Relaxed structures: CdO

Films of CdO with (11-20) faces were cut to different thicknesses. Each has the bulk's composition, and bare surfaces. The in-plane lattice was held at the bulk's, and all atoms relaxed.

CdO (P63mc), relaxed in PBEsol+D3 (SIESTA):
{"group": "P6_3mc", "cell": {"a": 3.665, "c": 5.55}, "sites": [["Cd", "2b", "1/3", "2/3", 0.9896], ["O", "2b", "1/3", "2/3", 0.3907]]}

The (11-20) surface of CdO (P63mc), 3.6 Å film, relaxed in PBEsol (VASP):
8
Lattice="5.6881 0 0 0 6.3002 0 0 0 14.8102" pbc="T T F"
O 3.633 1.247 6.468
O 0.789 5.054 6.468
Cd 5.58 0.602 6.904
Cd 2.736 5.698 6.904
Cd 2.736 2.548 7.907
Cd 5.58 3.752 7.907
O 0.789 1.904 8.343
O 3.633 4.397 8.343

The (11-20) surface of CdO (P63mc), 3.6 Å film, relaxed in PBEsol+D3 (SIESTA):
8
Lattice="5.5632 0 0 0 6.3419 0 0 0 14.8102" pbc="T T F"
O 3.485 1.162 6.4
O 0.704 5.18 6.4
Cd 5.525 0.76 6.861
Cd 2.744 5.582 6.861
Cd 2.744 2.411 7.95
Cd 5.525 3.931 7.95
O 0.704 2.009 8.41
O 3.485 4.333 8.41

The (11-20) surface of CdO (P63mc), 5.4 Å film, relaxed in PBEsol (VASP):
12
Lattice="5.6881 0 0 0 6.3002 0 0 0 16.6205" pbc="T T F"
O 3.547 1.159 6.467
O 0.703 5.141 6.467
Cd 5.602 0.786 6.692
Cd 2.758 5.514 6.692
O 0.722 2.024 8.31
Cd 2.931 2.186 8.31
Cd 0.086 4.114 8.31
O 3.566 4.276 8.31
Cd 5.602 0.786 9.929
Cd 2.758 5.514 9.929
O 3.547 1.159 10.154
O 0.703 5.141 10.154

The (11-20) surface of CdO (P63mc), 5.4 Å film, relaxed in PBEsol+D3 (SIESTA):
12
Lattice="5.5632 0 0 0 6.3419 0 0 0 16.6205" pbc="T T F"
O 3.429 1.146 6.43
O 0.648 5.196 6.43
Cd 5.518 0.845 6.659
Cd 2.737 5.497 6.659
O 0.675 2.076 8.31
Cd 2.898 2.152 8.31
Cd 0.117 4.19 8.31
O 3.457 4.266 8.31
Cd 5.518 0.845 9.961
Cd 2.737 5.497 9.961
O 3.429 1.146 10.191
O 0.648 5.196 10.191

The (11-20) surface of CdO (P63mc), 7.2 Å film, relaxed in PBEsol (VASP):
16
Lattice="5.6881 0 0 0 6.3002 0 0 0 18.4307" pbc="T T F"
O 3.541 1.137 6.437
O 0.697 5.163 6.437
Cd 5.595 0.794 6.759
Cd 2.75 5.507 6.759
Cd 2.903 2.172 8.228
Cd 0.059 4.128 8.228
O 0.699 2.043 8.344
O 3.543 4.257 8.344
O 3.543 1.107 10.087
O 0.699 5.193 10.087
Cd 0.059 0.978 10.203
Cd 2.903 5.322 10.203
Cd 2.75 2.357 11.672
Cd 5.595 3.944 11.672
O 0.697 2.013 11.994
O 3.541 4.287 11.994

The (11-20) surface of CdO (P63mc), 7.2 Å film, relaxed in PBEsol+D3 (SIESTA):
16
Lattice="5.5632 0 0 0 6.3419 0 0 0 18.4307" pbc="T T F"
O 3.424 1.134 6.391
O 0.642 5.208 6.391
Cd 5.506 0.839 6.714
Cd 2.724 5.503 6.714
Cd 2.874 2.155 8.221
Cd 0.092 4.186 8.221
O 0.655 2.079 8.338
O 3.436 4.263 8.338
O 3.436 1.092 10.093
O 0.655 5.25 10.093
Cd 0.092 1.016 10.21
Cd 2.874 5.326 10.21
Cd 2.724 2.332 11.717
Cd 5.506 4.01 11.717
O 0.642 2.037 12.039
O 3.424 4.305 12.039

The (11-20) surface of CdO (P63mc), 9.1 Å film, relaxed in PBEsol (VASP):
20
Lattice="5.6881 0 0 0 6.3002 0 0 0 20.241" pbc="T T F"
O 3.526 1.135 6.443
O 0.682 5.165 6.443
Cd 5.586 0.803 6.724
Cd 2.742 5.497 6.724
O 0.696 2.064 8.299
Cd 2.907 2.145 8.266
Cd 0.063 4.155 8.266
O 3.54 4.237 8.299
Cd 0.05 1.015 10.12
O 3.521 1.092 10.12
O 0.677 5.208 10.12
Cd 2.894 5.285 10.12
O 0.696 2.064 11.942
O 3.54 4.237 11.942
Cd 2.907 2.145 11.975
Cd 0.063 4.155 11.975
Cd 5.586 0.803 13.517
Cd 2.742 5.497 13.517
O 3.526 1.135 13.798
O 0.682 5.165 13.798

The (11-20) surface of CdO (P63mc), 9.1 Å film, relaxed in PBEsol+D3 (SIESTA):
20
Lattice="5.5632 0 0 0 6.3419 0 0 0 20.241" pbc="T T F"
O 3.407 1.135 6.394
O 0.625 5.207 6.394
Cd 5.493 0.845 6.675
Cd 2.711 5.497 6.675
O 0.653 2.095 8.288
Cd 2.875 2.136 8.251
Cd 0.094 4.206 8.251
O 3.434 4.247 8.288
Cd 0.088 1.036 10.12
O 3.421 1.086 10.12
O 0.639 5.255 10.12
Cd 2.869 5.306 10.12
O 0.653 2.095 11.953
Cd 2.875 2.136 11.99
Cd 0.094 4.206 11.99
O 3.434 4.247 11.953
Cd 5.493 0.845 13.566
Cd 2.711 5.497 13.566
O 3.407 1.135 13.847
O 0.625 5.207 13.847
